Relaxed structures: CaPt4Ge2

One point defect at a time was put into CaPt4Ge2: Pt-on-Ge antisite; Ge interstitial; H interstitial. The perfect cell has 28 atoms. Its lattice was held, and the atoms relaxed.

A neutral Pt-on-Ge antisite in CaPt4Ge2 (P42/mnm), 28-atom cell, relaxed in r2SCAN:
{"group": "Imm2", "cell": {"a": 7.856, "b": 11.09, "c": 11.09}, "sites": [["Ca", "2a", 0, 0, 0.9859], ["Ca", "2b", 0, 0.5, 0.5017], ["Ca", "4c", 0.2393, 0, 0.5086], ["Ge", "2a", 0, 0, 0.2725], ["Ge", "2b", 0, 0.5, 0.2254], ["Ge", "2b", 0, 0.5, 0.7779], ["Ge", "8e", 0.25, 0.2746, 0.4997], ["Pt", "2a", 0, 0, 0.7176], ["Pt", "4d", 0, 0.1965, 0.3783], ["Pt", "4d", 0, 0.2194, 0.6287], ["Pt", "4d", 0, 0.2946, 0.8706], ["Pt", "4d", 0, 0.3002, 0.1206], ["Pt", "8e", 0.2386, 0.3715, 0.2998], ["Pt", "8e", 0.2458, 0.1242, 0.2018]]}

A neutral Pt-on-Ge antisite in CaPt4Ge2 (P42/mnm), 28-atom cell, relaxed in PBEsol:
{"group": "Imm2", "cell": {"a": 7.872, "b": 10.995, "c": 10.995}, "sites": [["Ca", "2a", 0, 0, 0.0143], ["Ca", "2b", 0, 0.5, 0.4987], ["Ca", "4c", 0.2389, 0, 0.4918], ["Ge", "2a", 0, 0, 0.727], ["Ge", "2b", 0, 0.5, 0.2215], ["Ge", "2b", 0, 0.5, 0.7761], ["Ge", "8e", 0.2499, 0.2755, 0.5001], ["Pt", "2a", 0, 0, 0.2831], ["Pt", "4d", 0, 0.1999, 0.623], ["Pt", "4d", 0, 0.22, 0.3714], ["Pt", "4d", 0, 0.2926, 0.129], ["Pt", "4d", 0, 0.297, 0.8781], ["Pt", "8e", 0.2399, 0.3715, 0.7027], ["Pt", "8e", 0.2465, 0.1248, 0.7955]]}

A neutral Ge interstitial in CaPt4Ge2 (P42/mnm), 28-atom cell, relaxed in r2SCAN:
29
Lattice="0 0 7.8558 7.8417 0 3.9279 0 7.8417 3.9279" pbc="T T T"
Pt 2.374 0.582 1.965
Pt 0.496 2.643 1.96
Pt 4.458 1.48 3.928
Ge 1.922 2.126 3.928
Pt 1.142 4.578 3.928
Ca 3.707 3.837 5.481
Ge 1.563 6.103 5.844
Pt 2.374 0.582 5.89
Ge 5.962 1.9 5.912
Pt 0.496 2.643 5.895
Ca 7.66 0.042 7.856
Pt 4.35 1.521 7.856
Ge 2.082 2.411 7.856
Pt 6.341 3.427 7.856
Pt 1.1 4.72 7.856
Pt 3.77 4.77 7.856
Ge 5.836 5.957 7.856
Ge 3.316 7.161 7.856
Ge 5.962 1.9 9.8
Pt 7.071 5.359 9.857
Ge 1.563 6.103 9.868
Pt 5.208 7.401 9.893
Ca 3.707 3.837 10.231
Ca 7.794 0.263 11.784
Pt 6.398 3.418 11.784
Ge 5.517 5.77 11.784
Pt 3.173 6.487 11.784
Pt 7.071 5.359 13.711
Pt 5.208 7.401 13.675

A neutral Ge interstitial in CaPt4Ge2 (P42/mnm), 28-atom cell, relaxed in PBEsol:
29
Lattice="0 0 7.8718 7.7743 0 3.9359 0 7.7743 3.9359" pbc="T T T"
Pt 2.381 0.615 1.956
Pt 0.503 2.647 1.962
Pt 4.42 1.448 3.936
Ge 1.908 2.111 3.936
Pt 1.123 4.554 3.936
Ca 3.677 3.812 5.479
Pt 2.381 0.615 5.916
Ge 5.913 1.873 5.921
Pt 0.503 2.647 5.909
Ge 1.548 6.07 5.854
Ca 7.582 0.05 7.872
Pt 4.34 1.473 7.872
Ge 2.082 2.404 7.872
Pt 6.299 3.392 7.872
Pt 1.083 4.702 7.872
Pt 3.742 4.662 7.872
Ge 5.781 5.917 7.872
Ge 3.252 7.061 7.872
Ge 5.913 1.873 9.823
Pt 6.999 5.291 9.875
Ge 1.548 6.07 9.889
Pt 5.13 7.313 9.904
Ca 3.677 3.812 10.265
Ca 7.736 0.274 11.808
Pt 6.36 3.371 11.808
Ge 5.47 5.714 11.808
Pt 3.134 6.466 11.808
Pt 6.999 5.291 13.74
Pt 5.13 7.313 13.711

A neutral H interstitial in CaPt4Ge2 (P42/mnm), 28-atom cell, relaxed in r2SCAN:
{"group": "Imm2", "cell": {"a": 7.856, "b": 11.09, "c": 11.09}, "sites": [["Ca", "2a", 0, 0, 0.7538], ["Ca", "2b", 0, 0.5, 0.2493], ["Ca", "4c", 0.2414, 0, 0.2465], ["Ge", "4c", 0.2445, 0, 0.5274], ["Ge", "4c", 0.2489, 0.5, 0.4751], ["Ge", "4d", 0, 0.2273, 0.2489], ["Ge", "4d", 0, 0.2697, 0.7453], ["H", "2b", 0, 0.5, 0.8572], ["Pt", "4d", 0, 0.125, 0.0471], ["Pt", "4d", 0, 0.1254, 0.4492], ["Pt", "4d", 0, 0.3735, 0.9483], ["Pt", "4d", 0, 0.3749, 0.5474], ["Pt", "8e", 0.2478, 0.2985, 0.1226], ["Pt", "8e", 0.2499, 0.2008, 0.8727]]}

A neutral H interstitial in CaPt4Ge2 (P42/mnm), 28-atom cell, relaxed in PBEsol:
{"group": "Imm2", "cell": {"a": 7.872, "b": 10.995, "c": 10.995}, "sites": [["Ca", "2a", 0, 0, 0.7507], ["Ca", "2b", 0, 0.5, 0.2465], ["Ca", "4c", 0.2407, 0.5, 0.7535], ["Ge", "4c", 0.245, 0.5, 0.4716], ["Ge", "4c", 0.249, 0, 0.526], ["Ge", "4d", 0, 0.229, 0.2543], ["Ge", "4d", 0, 0.2736, 0.7512], ["H", "2a", 0, 0, 0.1439], ["Pt", "4d", 0, 0.1255, 0.455], ["Pt", "4d", 0, 0.1266, 0.0488], ["Pt", "4d", 0, 0.3743, 0.5483], ["Pt", "4d", 0, 0.3748, 0.9554], ["Pt", "8e", 0.2482, 0.204, 0.8777], ["Pt", "8e", 0.2499, 0.2967, 0.1269]]}
